Computed properties of Ba2TlInBr5Cl (P1)

Ba2TlInBr5Cl was derived from Sr2TlInBr6 (R3) by replacing 16.7% of the Br by Cl in an ordered pattern, then replacing Sr by Ba.

r2SCAN: meta-GGA DFT (our DFT code), gave the structure
G0W0@PBEsol: many-body GW (VASP), at the r2SCAN geometry
PBEsol: plane-wave DFT (our DFT code), relaxed for itself

Computing times, on virtual CPUs of a shared AMD EPYC server
Method | k-points | One run
r2SCAN (our DFT code) | 4×4×4 | 2.9 min on 1 CPU
PBEsol (our DFT code) | 4×4×4 | 96 s on 1 CPU
MGGAC (VASP) | 4×4×4 | not given
r2SCAN+SOC (our DFT code) | 4×4×4 | 2.4 min on 2 CPUs
DD-RSH-CAM (VASP) | 2×2×2 | not given
HSE06 (VASP) | 2×2×2 | not given
G0W0@PBEsol (VASP) | 2×2×2 | not given
evGW@r2SCAN (VASP) | 2×2×2 | not given
One run is the wall time to compute the 10-atom cell from scratch, at fixed geometry with those k-points, plus any analysis of its bands, orbitals and charges, which differs between methods. One run of DD-RSH-CAM (VASP) leaves out the run for its permittivity.

The G0W0@PBEsol gap is rough, as its basis and k-mesh aren't fully converged. Spin-orbit coupling is left out of the properties listed below, though the crystal holds Tl. The formation energy's elemental references include the Br2 molecule.

The crystal is triclinic (P1). Its primitive cell in extended XYZ format, in Å:
10
Lattice="4.0609 2.4516 6.8516 -4.2486 2.3998 6.9773 -0.1382 -4.8749 6.9225" pbc="T T T"
Cl 1.165 2.947 11.477
Br 1.529 -2.666 11.398
Br -3.242 -0.323 11.6
Br -1.4 -2.01 8.128
Br -1.185 2.111 8.081
Br 2.233 -0.094 8.08
Ba -0.221 -0.057 16.318
Ba -0.172 -0.02 5.856
In -0.117 0.034 10.314
Tl -0.211 4.826 13.76

Property | r2SCAN | G0W0@PBEsol | PBEsol
Band gap (eV) | 3.83 | 5.24 | 3.27
Formation energy (eV/atom) | −1.948 | n/a | −1.725
Volume per atom (Å³) | 41.95 | n/a | 40.02
Mean static permittivity | 11.3 | n/a | 10.4
Bulk modulus (GPa) | n/a | n/a | 15
Harmonic-mean electron mass (m_e) | n/a | n/a | 1.166

In r2SCAN the gap is indirect; the valence edge is mainly Br p and In s. evGW@r2SCAN tends to overestimate gaps. The self-consistent evGW@r2SCAN in the program VASP gives a band gap of 5.92 eV.

At 0 K, r2SCAN finds no imaginary vibration at the zone centre.